LaFeAl2O6 (R32)

LaFeAl2O6 was built from LaYAl2O6 (R32; itself made from LaAlO3 by substitution) by replacing Y by Lu, then replacing Lu by Fe.

How was it computed?
We optimised the atoms and lattice with plane-wave PBE in VASP, keeping the symmetry. For comparison we relaxed it with the machine-learned potential MACE-MPA-0.

Computing times, on virtual CPUs of a shared server
Method | k-points | One run
PBE (VASP) | 6×6×6 | 2.9 min on 2 CPUs
MACE-MPA-0 | n/a | under 1 s on 1 CPU
One run is the wall time to compute the 10-atom cell from scratch, at fixed geometry with those k-points, plus any analysis of its bands, orbitals and charges, which differs between methods.

A machine-learned potential finds that this structure, once disturbed, distorts and gains at least 54 meV per atom. Bulk LaFeAl2O6 was computed with parallel spins. At its relaxed geometry under PBE, one antiparallel start ends about 45 meV per magnetic atom lower, so the moment, gap and stability given are not the ground state's.

Where are the atoms?
{"space_group": "R32 (No. 155, hexagonal axes)", "abc_angstrom": [5.239, 5.239, 13.171], "angles": [90, 90, 120], "sites": [["O", "9d", 0, 0.4436, 0], ["O", "9e", 0, 0.6175, 0.5], ["Al", "6c", 0, 0, 0.2523], ["Fe", "3b", 0, 0, 0.5], ["La", "3a", 0, 0, 0]]}

What does the calculation predict?
Property | Method and value
Band gap (eV) | PBE gives 0.75
Formation energy (eV/atom) | PBE gives −2.564
Spin moment per atom (μB) | PBE gives 0.50
Volume per atom (Å³) | PBE gives 10.44, MACE-MPA-0 gives 10.50

In PBE the valence edge is mainly O p; the conduction edge is mainly Fe d. In Quantum ESPRESSO, PBE gives a band gap of 0.87 eV.

What is known of its stability?
At 0 K, MACE-MPA-0 finds it unstable, with imaginary vibration at the zone centre (down to 208i cm⁻¹).